Relaxed structures: Ca2Si3O8

Biaxial strain was applied to Ca2Si3O8 in the (001) plane. Positive strain is tensile. Indices refer to the conventional cell of the ordered crystal (C2/m). The atoms and the rest of the lattice relaxed, so that the only stress is the imposed one.

Ca2Si3O8 (C2/m), relaxed in TM (VASP):
{"group": "C2/m", "cell": {"a": 11.047, "b": 5.593, "c": 4.681, "beta": 109.62}, "sites": [["Ca", "4i", 0.225, 0.5, 0.1679], ["O", "4i", 0.0938, 0, 0.3969], ["O", "4i", 0.1013, 0.5, 0.466], ["O", "8j", 0.0911, 0.2204, 0.8848], ["Si", "2a", 0, 0, 0], ["Si", "4h", 0, 0.2652, 0.5]]}

Ca2Si3O8 (C2/m), -1% biaxial strain in the (001) plane, relaxed in HSE06 (VASP):
{"group": "C2/m", "cell": {"a": 10.898, "b": 5.524, "c": 4.691, "beta": 109.1}, "sites": [["Ca", "4i", 0.2242, 0.5, 0.1691], ["O", "4i", 0.0935, 0, 0.3958], ["O", "4i", 0.1007, 0.5, 0.4636], ["O", "8j", 0.0908, 0.2206, 0.8814], ["Si", "2a", 0, 0, 0], ["Si", "4h", 0, 0.2641, 0.5]]}

Ca2Si3O8 (C2/m), -1% biaxial strain in the (001) plane, relaxed in PBEsol (VASP):
{"group": "C2/m", "cell": {"a": 10.862, "b": 5.537, "c": 4.709, "beta": 109.12}, "sites": [["Ca", "4i", 0.2244, 0.5, 0.1683], ["O", "4i", 0.0945, 0, 0.3967], ["O", "4i", 0.102, 0.5, 0.4636], ["O", "8j", 0.0921, 0.2214, 0.8829], ["Si", "2a", 0, 0, 0], ["Si", "4h", 0, 0.264, 0.5]]}

Ca2Si3O8 (C2/m), -1% biaxial strain in the (001) plane, relaxed in r2SCAN (VASP):
{"group": "C2/m", "cell": {"a": 10.911, "b": 5.54, "c": 4.697, "beta": 109.15}, "sites": [["Ca", "4i", 0.2247, 0.5, 0.1687], ["O", "4i", 0.0938, 0, 0.3956], ["O", "4i", 0.101, 0.5, 0.4642], ["O", "8j", 0.0908, 0.2208, 0.8817], ["Si", "2a", 0, 0, 0], ["Si", "4h", 0, 0.2646, 0.5]]}

Ca2Si3O8 (C2/m), -0.5% biaxial strain in the (001) plane, relaxed in HSE06 (VASP):
{"group": "C2/m", "cell": {"a": 10.953, "b": 5.552, "c": 4.678, "beta": 109.38}, "sites": [["Ca", "4i", 0.224, 0.5, 0.1687], ["O", "4i", 0.0932, 0, 0.3962], ["O", "4i", 0.1003, 0.5, 0.4639], ["O", "8j", 0.0908, 0.22, 0.8823], ["Si", "2a", 0, 0, 0], ["Si", "4h", 0, 0.2645, 0.5]]}

Ca2Si3O8 (C2/m), -0.5% biaxial strain in the (001) plane, relaxed in PBEsol (VASP):
{"group": "C2/m", "cell": {"a": 10.917, "b": 5.565, "c": 4.696, "beta": 109.38}, "sites": [["Ca", "4i", 0.2242, 0.5, 0.1678], ["O", "4i", 0.0942, 0, 0.3971], ["O", "4i", 0.1016, 0.5, 0.4637], ["O", "8j", 0.092, 0.2208, 0.8838], ["Si", "2a", 0, 0, 0], ["Si", "4h", 0, 0.2645, 0.5]]}

Ca2Si3O8 (C2/m), -0.5% biaxial strain in the (001) plane, relaxed in r2SCAN (VASP):
{"group": "C2/m", "cell": {"a": 10.966, "b": 5.568, "c": 4.684, "beta": 109.42}, "sites": [["Ca", "4i", 0.2245, 0.5, 0.1682], ["O", "4i", 0.0936, 0, 0.3959], ["O", "4i", 0.1006, 0.5, 0.4644], ["O", "8j", 0.0908, 0.2202, 0.8825], ["Si", "2a", 0, 0, 0], ["Si", "4h", 0, 0.2651, 0.5]]}

Ca2Si3O8 (C2/m), +0.5% biaxial strain in the (001) plane, relaxed in HSE06 (VASP):
{"group": "C2/m", "cell": {"a": 11.063, "b": 5.608, "c": 4.656, "beta": 109.94}, "sites": [["Ca", "4i", 0.2234, 0.5, 0.1678], ["O", "4i", 0.0928, 0, 0.3971], ["O", "4i", 0.0995, 0.5, 0.4647], ["O", "8j", 0.0906, 0.2189, 0.8841], ["Si", "2a", 0, 0, 0], ["Si", "4h", 0, 0.2655, 0.5]]}

Ca2Si3O8 (C2/m), +0.5% biaxial strain in the (001) plane, relaxed in PBEsol (VASP):
{"group": "C2/m", "cell": {"a": 11.027, "b": 5.621, "c": 4.672, "beta": 109.94}, "sites": [["Ca", "4i", 0.2237, 0.5, 0.1668], ["O", "4i", 0.0937, 0, 0.3981], ["O", "4i", 0.1008, 0.5, 0.4644], ["O", "8j", 0.0919, 0.2196, 0.8858], ["Si", "2a", 0, 0, 0], ["Si", "4h", 0, 0.2654, 0.5]]}

Ca2Si3O8 (C2/m), +0.5% biaxial strain in the (001) plane, relaxed in r2SCAN (VASP):
{"group": "C2/m", "cell": {"a": 11.076, "b": 5.624, "c": 4.66, "beta": 109.97}, "sites": [["Ca", "4i", 0.224, 0.5, 0.1671], ["O", "4i", 0.0932, 0, 0.3968], ["O", "4i", 0.0999, 0.5, 0.4651], ["O", "8j", 0.0906, 0.2191, 0.8843], ["Si", "2a", 0, 0, 0], ["Si", "4h", 0, 0.2661, 0.5]]}

Ca2Si3O8 (C2/m), +1% biaxial strain in the (001) plane, relaxed in HSE06 (VASP):
{"group": "C2/m", "cell": {"a": 11.118, "b": 5.635, "c": 4.645, "beta": 110.23}, "sites": [["Ca", "4i", 0.2231, 0.5, 0.1673], ["O", "4i", 0.0927, 0, 0.3976], ["O", "4i", 0.0991, 0.5, 0.4653], ["O", "8j", 0.0905, 0.2183, 0.885], ["Si", "2a", 0, 0, 0], ["Si", "4h", 0, 0.266, 0.5]]}

Ca2Si3O8 (C2/m), +1% biaxial strain in the (001) plane, relaxed in PBEsol (VASP):
{"group": "C2/m", "cell": {"a": 11.082, "b": 5.649, "c": 4.66, "beta": 110.22}, "sites": [["Ca", "4i", 0.2234, 0.5, 0.1662], ["O", "4i", 0.0936, 0, 0.3988], ["O", "4i", 0.1004, 0.5, 0.465], ["O", "8j", 0.0918, 0.219, 0.8868], ["Si", "2a", 0, 0, 0], ["Si", "4h", 0, 0.2658, 0.5]]}

Ca2Si3O8 (C2/m), +1% biaxial strain in the (001) plane, relaxed in r2SCAN (VASP):
{"group": "C2/m", "cell": {"a": 11.131, "b": 5.652, "c": 4.649, "beta": 110.26}, "sites": [["Ca", "4i", 0.2236, 0.5, 0.1666], ["O", "4i", 0.0931, 0, 0.3973], ["O", "4i", 0.0995, 0.5, 0.4657], ["O", "8j", 0.0905, 0.2185, 0.8853], ["Si", "2a", 0, 0, 0], ["Si", "4h", 0, 0.2666, 0.5]]}

Ca2Si3O8 (C2/m), +1% biaxial strain in the (001) plane, relaxed in TM (VASP):
{"group": "C2/m", "cell": {"a": 11.158, "b": 5.651, "c": 4.657, "beta": 110.19}, "sites": [["Ca", "4i", 0.2244, 0.5, 0.1668], ["O", "4i", 0.0934, 0, 0.398], ["O", "4i", 0.1006, 0.5, 0.467], ["O", "8j", 0.091, 0.2192, 0.8868], ["Si", "2a", 0, 0, 0], ["Si", "4h", 0, 0.2661, 0.5]]}

Ca2Si3O8 (C2/m), +1% biaxial strain in the (001) plane, other dimensions held, relaxed in HSE06 (VASP):
{"group": "C2/m", "cell": {"a": 11.118, "b": 5.635, "c": 4.673, "beta": 109.83}, "sites": [["Ca", "4i", 0.2229, 0.5, 0.1677], ["O", "4i", 0.0925, 0, 0.3963], ["O", "4i", 0.0988, 0.5, 0.4639], ["O", "8j", 0.0903, 0.2186, 0.8829], ["Si", "2a", 0, 0, 0], ["Si", "4h", 0, 0.2656, 0.5]]}

Ca2Si3O8 (C2/m), +1% biaxial strain in the (001) plane, other dimensions held, relaxed in PBEsol (VASP):
{"group": "C2/m", "cell": {"a": 11.082, "b": 5.649, "c": 4.689, "beta": 109.84}, "sites": [["Ca", "4i", 0.2232, 0.5, 0.1666], ["O", "4i", 0.0934, 0, 0.3974], ["O", "4i", 0.1001, 0.5, 0.4635], ["O", "8j", 0.0916, 0.2193, 0.8848], ["Si", "2a", 0, 0, 0], ["Si", "4h", 0, 0.2655, 0.5]]}

Ca2Si3O8 (C2/m), +1% biaxial strain in the (001) plane, other dimensions held, relaxed in r2SCAN (VASP):
{"group": "C2/m", "cell": {"a": 11.131, "b": 5.652, "c": 4.677, "beta": 109.87}, "sites": [["Ca", "4i", 0.2236, 0.5, 0.1671], ["O", "4i", 0.0929, 0, 0.3959], ["O", "4i", 0.0992, 0.5, 0.4642], ["O", "8j", 0.0903, 0.2188, 0.8832], ["Si", "2a", 0, 0, 0], ["Si", "4h", 0, 0.2663, 0.5]]}
